Relaxed structures: W2Mo2Se3Te5

In W2Mo2Se3Te5, every Mo atom was replaced by Ti, V, Zr or Re. Each began in the structure of W2Mo2Se3Te5, and the atoms and the lattice relaxed within its symmetry.

W2Mo2Se3Te5 (P3m1), relaxed in rev-vdW-DF2 (VASP):
{"group": "P3m1", "cell": {"a": 3.448, "c": 27.363}, "sites": [["Mo", "1a", 0, 0, 0.8757], ["Mo", "1c", "2/3", "1/3", 0.6296], ["Se", "1a", 0, 0, 0.6885], ["Se", "1c", "2/3", "1/3", 0.4419], ["Se", "1c", "2/3", "1/3", 0.9346], ["Te", "1a", 0, 0, 0.0533], ["Te", "1a", 0, 0, 0.1892], ["Te", "1a", 0, 0, 0.5615], ["Te", "1c", "2/3", "1/3", 0.3143], ["Te", "1c", "2/3", "1/3", 0.8076], ["W", "1a", 0, 0, 0.3826], ["W", "1c", "2/3", "1/3", 0.1213]]}

W2V2Se3Te5 (P3m1), spin-polarized, relaxed in rev-vdW-DF2 (VASP):
{"group": "P3m1", "cell": {"a": 3.465, "c": 26.954}, "sites": [["Se", "1a", 0, 0, 0.6885], ["Se", "1c", "2/3", "1/3", 0.4433], ["Se", "1c", "2/3", "1/3", 0.9314], ["Te", "1a", 0, 0, 0.0498], ["Te", "1a", 0, 0, 0.1872], ["Te", "1a", 0, 0, 0.5654], ["Te", "1c", "2/3", "1/3", 0.3143], ["Te", "1c", "2/3", "1/3", 0.8083], ["V", "1a", 0, 0, 0.8763], ["V", "1c", "2/3", "1/3", 0.6336], ["W", "1a", 0, 0, 0.3834], ["W", "1c", "2/3", "1/3", 0.1185]]}

W2Zr2Se3Te5 (P3m1), held on the lattice of W2Mo2Se3Te5, relaxed in rev-vdW-DF2 (VASP):
{"group": "P3m1", "cell": {"a": 3.448, "c": 27.366}, "sites": [["Se", "1a", 0, 0, 0.692], ["Se", "1c", "2/3", "1/3", 0.4367], ["Se", "1c", "2/3", "1/3", 0.9455], ["Te", "1a", 0, 0, 0.0562], ["Te", "1a", 0, 0, 0.1916], ["Te", "1a", 0, 0, 0.5507], ["Te", "1c", "2/3", "1/3", 0.3096], ["Te", "1c", "2/3", "1/3", 0.8039], ["W", "1a", 0, 0, 0.3777], ["W", "1c", "2/3", "1/3", 0.1239], ["Zr", "1a", 0, 0, 0.8828], ["Zr", "1c", "2/3", "1/3", 0.6294]]}
